Relaxed structures: Ag2AuVS4

Films of Ag2AuVS4 with (100) faces were cut to different thicknesses. Each has the bulk's composition, and bare surfaces. Indices refer to the conventional cell of the ordered crystal (I-42m). On the tetragonal axes of the simpler crystal in which V and Au aren't told apart, (100) is of the type {110}. The in-plane lattice was held at the bulk's, and all atoms relaxed.

The (100) surface of Ag2AuVS4 (I-42m), 5.5 Å film, relaxed in PBEsol:
16
Lattice="10.9968 0 0 0 5.5321 0 0 0 18.2882" pbc="T T F"
S 10.084 1.435 6.072
S 0.913 4.097 6.072
V 0 2.766 7.436
Ag 8.627 0.854 7.83
Ag 2.37 4.678 7.83
S 1.513 1.705 8.727
S 9.484 3.827 8.727
Au 0 0 8.997
Au 5.498 2.766 9.291
S 7.011 1.061 9.562
S 3.985 4.472 9.562
Ag 3.129 1.912 10.458
Ag 7.868 3.62 10.458
V 5.498 0 10.852
S 4.586 1.331 12.216
S 6.411 4.201 12.216

The (100) surface of Ag2AuVS4 (I-42m), 5.5 Å film, relaxed in r2SCAN:
16
Lattice="11.1574 0 0 0 5.6031 0 0 0 18.2882" pbc="T T F"
S 10.114 1.542 6.052
S 1.043 4.062 6.052
V 0 2.802 7.374
Ag 8.704 0.723 7.816
Ag 2.453 4.88 7.816
S 1.484 1.736 8.714
S 9.673 3.867 8.714
Au 0 0 9.01
Au 5.579 2.802 9.278
S 7.063 1.065 9.575
S 4.095 4.538 9.575
Ag 3.125 2.079 10.472
Ag 8.032 3.524 10.472
V 5.579 0 10.914
S 4.536 1.26 12.236
S 6.622 4.343 12.236

The (100) surface of Ag2AuVS4 (I-42m), 8.3 Å film, relaxed in PBEsol:
24
Lattice="10.9968 0 0 0 5.5321 0 0 0 21.0543" pbc="T T F"
S 9.759 1.751 6.261
S 1.238 3.781 6.261
V 0 2.766 7.627
Ag 9.21 0.456 8.132
Ag 1.787 5.076 8.132
S 6.918 0.954 9.113
S 1.272 1.643 9.086
Au 5.498 2.766 9.093
S 9.725 3.889 9.086
S 4.079 4.578 9.113
Au 0 0 10.527
V 5.498 0 10.527
Ag 2.969 2.766 10.527
Ag 8.028 2.766 10.527
S 4.079 0.954 11.941
S 6.918 4.578 11.941
S 9.725 1.643 11.968
Au 5.498 2.766 11.961
S 1.272 3.889 11.968
Ag 1.787 0.456 12.922
Ag 9.21 5.076 12.922
V 0 2.766 13.427
S 1.238 1.751 14.794
S 9.759 3.781 14.794

The (100) surface of Ag2AuVS4 (I-42m), 8.3 Å film, relaxed in r2SCAN:
24
Lattice="11.1574 0 0 0 5.6031 0 0 0 21.0543" pbc="T T F"
S 9.91 1.778 6.217
S 1.247 3.825 6.217
V 0 2.802 7.569
Ag 9.267 0.425 8.045
Ag 1.89 5.178 8.045
S 1.259 1.654 9.033
S 9.899 3.949 9.033
S 6.989 0.977 9.122
Au 5.579 2.802 9.058
S 4.168 4.626 9.122
Au 0 0 10.527
V 5.579 0 10.527
Ag 2.955 2.802 10.527
Ag 8.202 2.802 10.527
S 4.168 0.977 11.932
S 6.989 4.626 11.932
S 9.899 1.654 12.021
Au 5.579 2.802 11.996
S 1.259 3.949 12.021
Ag 1.89 0.425 13.009
Ag 9.267 5.178 13.009
V 0 2.802 13.485
S 1.247 1.778 14.837
S 9.91 3.825 14.837

The (100) surface of Ag2AuVS4 (I-42m), 11.1 Å film, relaxed in PBEsol:
32
Lattice="10.9968 0 0 0 5.5321 0 0 0 23.8203" pbc="T T F"
S 9.909 1.605 6.183
S 1.088 3.927 6.183
V 0 2.766 7.553
Ag 8.951 0.468 7.997
Ag 2.046 5.064 7.997
S 1.408 1.685 8.936
S 9.589 3.847 8.936
S 6.926 0.955 9.299
S 4.071 4.577 9.299
Au 5.498 2.766 9.408
Au 0 0 9.967
Ag 2.9 2.715 10.644
Ag 8.097 2.817 10.644
V 5.498 0 10.668
S 9.86 1.482 11.809
S 1.137 4.05 11.809
S 4.362 1.284 12.012
S 6.635 4.248 12.012
Ag 8.398 0.051 13.176
V 0 2.766 13.152
Ag 2.599 5.481 13.176
Au 5.498 2.766 13.854
Au 0 0 14.413
S 1.427 1.811 14.521
S 9.57 3.721 14.521
S 6.907 1.081 14.884
S 4.09 4.451 14.884
Ag 3.452 2.298 15.823
Ag 7.545 3.234 15.823
V 5.498 0 16.268
S 4.41 1.161 17.637
S 6.586 4.371 17.637

The (100) surface of Ag2AuVS4 (I-42m), 13.8 Å film, relaxed in PBEsol:
40
Lattice="10.9968 0 0 0 5.5321 0 0 0 26.5864" pbc="T T F"
S 9.784 1.733 6.252
S 1.213 3.799 6.252
V 0 2.766 7.626
Ag 9.184 0.408 8.081
Ag 1.813 5.124 8.081
S 6.921 0.953 9.115
S 1.306 1.678 9.091
S 9.691 3.854 9.091
S 4.075 4.579 9.115
Au 5.498 2.766 9.313
Au 0 0 10.355
V 5.498 0 10.487
Ag 8.08 2.657 10.583
Ag 2.917 2.875 10.583
S 4.268 1.21 11.833
S 6.729 4.322 11.833
S 9.79 1.505 11.996
S 1.207 4.027 11.996
Ag 2.649 0 13.293
Ag 8.347 0 13.293
V 0 2.766 13.293
Au 5.498 2.766 13.293
S 1.207 1.505 14.59
S 9.79 4.027 14.59
S 6.729 1.21 14.754
S 4.268 4.322 14.754
Ag 2.917 2.657 16.004
Ag 8.08 2.875 16.004
V 5.498 0 16.099
Au 0 0 16.231
Au 5.498 2.766 17.274
S 4.075 0.953 17.471
S 9.691 1.678 17.496
S 1.306 3.854 17.496
S 6.921 4.579 17.471
Ag 1.813 0.408 18.505
Ag 9.184 5.124 18.505
V 0 2.766 18.961
S 1.213 1.733 20.334
S 9.784 3.799 20.334
